Relaxed structures: NbMoO4

Films of NbMoO4 with (100) faces were cut to different thicknesses. Each has the bulk's composition, and bare surfaces. The in-plane lattice was held at the bulk's, and all atoms relaxed.

The (100) surface of NbMoO4 (I-4m2), 4.0 Å film, relaxed in r2SCAN:
12
Lattice="3.9791 0 0 0 8.54 0 0 0 14.9839" pbc="T T F"
O 0 4.148 6.026
O 1.99 2.235 6.078
O 0 0.167 6.546
Nb 1.99 4.195 6.644
O 1.99 6.247 6.552
Mo 0 2.223 6.655
Mo 1.99 6.493 8.329
Nb 0 8.465 8.339
O 0 1.977 8.432
O 1.99 4.437 8.437
O 0 6.505 8.905
O 1.99 8.418 8.958

The (100) surface of NbMoO4 (I-4m2), 4.0 Å film, relaxed in PBEsol:
12
Lattice="3.9671 0 0 0 8.4546 0 0 0 14.9839" pbc="T T F"
O 0 4.115 6.041
O 1.984 2.185 6.124
O 0 0.165 6.527
O 1.984 6.196 6.537
Mo 0 2.196 6.659
Nb 1.984 4.166 6.655
Mo 1.984 6.423 8.325
Nb 0 8.394 8.328
O 0 1.968 8.447
O 1.984 4.392 8.457
O 0 6.412 8.86
O 1.984 8.343 8.943

The (100) surface of NbMoO4 (I-4m2), 6.0 Å film, relaxed in r2SCAN:
18
Lattice="3.9791 0 0 0 8.54 0 0 0 16.9677" pbc="T T F"
O 1.99 2.385 6.081
O 0 4.199 6.15
O 1.99 6.31 6.413
Mo 0 2.139 6.623
Nb 1.99 4.479 6.57
O 0 0.282 6.705
O 0 2.191 8.484
O 1.99 4.122 8.484
O 0 6.137 8.484
Mo 1.99 6.237 8.484
Nb 0 8.133 8.484
O 1.99 8.316 8.484
O 0 0.282 10.263
Mo 0 2.139 10.345
Nb 1.99 4.479 10.397
O 1.99 6.31 10.555
O 0 4.199 10.818
O 1.99 2.385 10.887

The (100) surface of NbMoO4 (I-4m2), 6.0 Å film, relaxed in PBEsol:
18
Lattice="3.9671 0 0 0 8.4546 0 0 0 16.9677" pbc="T T F"
O 0 4.142 5.976
O 1.984 2.325 6.07
O 1.984 6.243 6.455
Mo 0 2.177 6.634
Nb 1.984 4.381 6.561
O 0 0.31 6.7
O 0 2.177 8.484
O 1.984 4.067 8.484
O 0 6.077 8.484
Mo 1.984 6.173 8.484
Nb 0 8.083 8.484
O 1.984 8.245 8.484
O 0 0.31 10.268
Mo 0 2.177 10.334
Nb 1.984 4.381 10.407
O 1.984 6.243 10.513
O 1.984 2.325 10.898
O 0 4.142 10.991

The (100) surface of NbMoO4 (I-4m2), 7.9 Å film, relaxed in r2SCAN:
24
Lattice="3.9791 0 0 0 8.54 0 0 0 18.9516" pbc="T T F"
O 0 4.088 5.912
O 1.99 2.202 6.203
O 0 0.15 6.499
Nb 1.99 4.334 6.504
O 1.99 6.18 6.537
Mo 0 2.112 6.577
O 1.99 4.291 8.337
O 0 2.221 8.407
Nb 0 8.521 8.385
O 0 6.43 8.531
O 1.99 0.009 8.568
Mo 1.99 6.43 8.581
Mo 0 2.16 10.37
O 1.99 2.16 10.421
O 0 4.279 10.383
O 1.99 6.491 10.545
O 0 0.021 10.615
Nb 1.99 4.251 10.567
Nb 0 0.064 12.447
O 0 1.91 12.414
Mo 1.99 6.382 12.375
O 1.99 4.42 12.453
O 0 6.472 12.749
O 1.99 8.358 13.04

The (100) surface of NbMoO4 (I-4m2), 7.9 Å film, relaxed in PBEsol:
24
Lattice="3.9671 0 0 0 8.4546 0 0 0 18.9516" pbc="T T F"
O 0 4.058 5.928
O 1.984 2.161 6.229
O 0 0.147 6.494
Nb 1.984 4.277 6.527
Mo 0 2.089 6.592
O 1.984 6.138 6.557
O 0 2.211 8.425
O 1.984 4.236 8.359
Nb 0 8.445 8.392
O 0 6.354 8.525
O 1.984 0.017 8.557
Mo 1.984 6.367 8.57
Mo 0 2.14 10.381
O 1.984 2.127 10.426
O 0 4.245 10.394
O 1.984 6.438 10.527
O 0 0.008 10.592
Nb 1.984 4.218 10.56
Nb 0 0.049 12.424
O 0 1.911 12.395
Mo 1.984 6.317 12.36
O 1.984 4.374 12.458
O 0 6.388 12.722
O 1.984 8.286 13.023
